CaIn3 (I4/mmm)

The starting structure is a calculated one from the Alexandria database (agm003163170).

Method
PBEsol: plane-wave DFT (our DFT code), gave the structure
PET-MAD-S 1.6: machine-learned potential, relaxed for itself

Computing times, on virtual CPUs of a shared AMD EPYC server
Method | k-points | One run
PBEsol (our DFT code) | 10×10×10 | 24 s on 1 CPU
r2SCAN (our DFT code) | 10×10×10 | 35 s on 1 CPU
OFR2 (VASP) | 10×10×10 | not given
HSE06 (our DFT code) | 8×8×8 | 37 s on 4 CPUs
N12-SX (VASP) | 8×8×8 | not given
PET-MAD-S 1.6 | n/a | under 1 s on 1 CPU
One run is the wall time to compute the 4-atom cell from scratch, at fixed geometry with those k-points, plus any analysis of its bands, orbitals and charges, which differs between methods. N12-SX (VASP) takes its exact exchange from every second k-point along each axis.

The plasma energy is the unscreened one, from the bands' slopes on the Fermi surface, which was sampled on a fine grid of its own, and not on the k-mesh. It is not the plasmon's energy, which is shifted by transitions between bands. Among metals that have been measured, Drude fits to optical data mostly come within 10% of such values for simple and noble metals. They are up to about 40% lower for transition metals and their compounds, and lower still for strongly correlated ones. The mean over directions is a root mean square. The resistivity is only the part that phonons cause in a perfect, ordered crystal, by the Boltzmann equation with harmonic phonons and no thermal expansion. In tests, half of 74 compounds measured 1.1 to 2 times r2SCAN's value, or 1.2 to 2.1 times PBEsol's, in part from their defects. A quarter measured more, carbides often several times as much, and a few about a third less than was computed. The mean over directions is the inverse of the mean conductivity, and is near a polycrystal's value.

Structure
The crystal is tetragonal, I4/mmm (No. 139), with a = 4.578 Å, c = 9.694 Å. Its sites are Ca 2a (0, 0, 0); In 2b (0, 0, 1/2), 4d (0, 1/2, 1/4).

Stability
At 0 K, PBEsol finds no imaginary vibration in a supercell of 256 atoms, though r2SCAN in our DFT code finds an imaginary vibration in a supercell of 256 atoms, which may only come from too few k-points.

Properties
Property | Method and value
Formation energy (eV/atom) | PBEsol gives −0.326, PET-MAD-S 1.6 gives −0.357
Volume per atom (Å³) | PBEsol gives 25.39, PET-MAD-S 1.6 gives 26.00
Resistivity from phonons at 300 K (mean over directions), in μΩ cm | PBEsol gives 20.2
Drude plasma energy (mean over directions), in eV | PBEsol gives 6.84

It has no band gap in PBEsol. It has none in HSE06 or N12-SX either.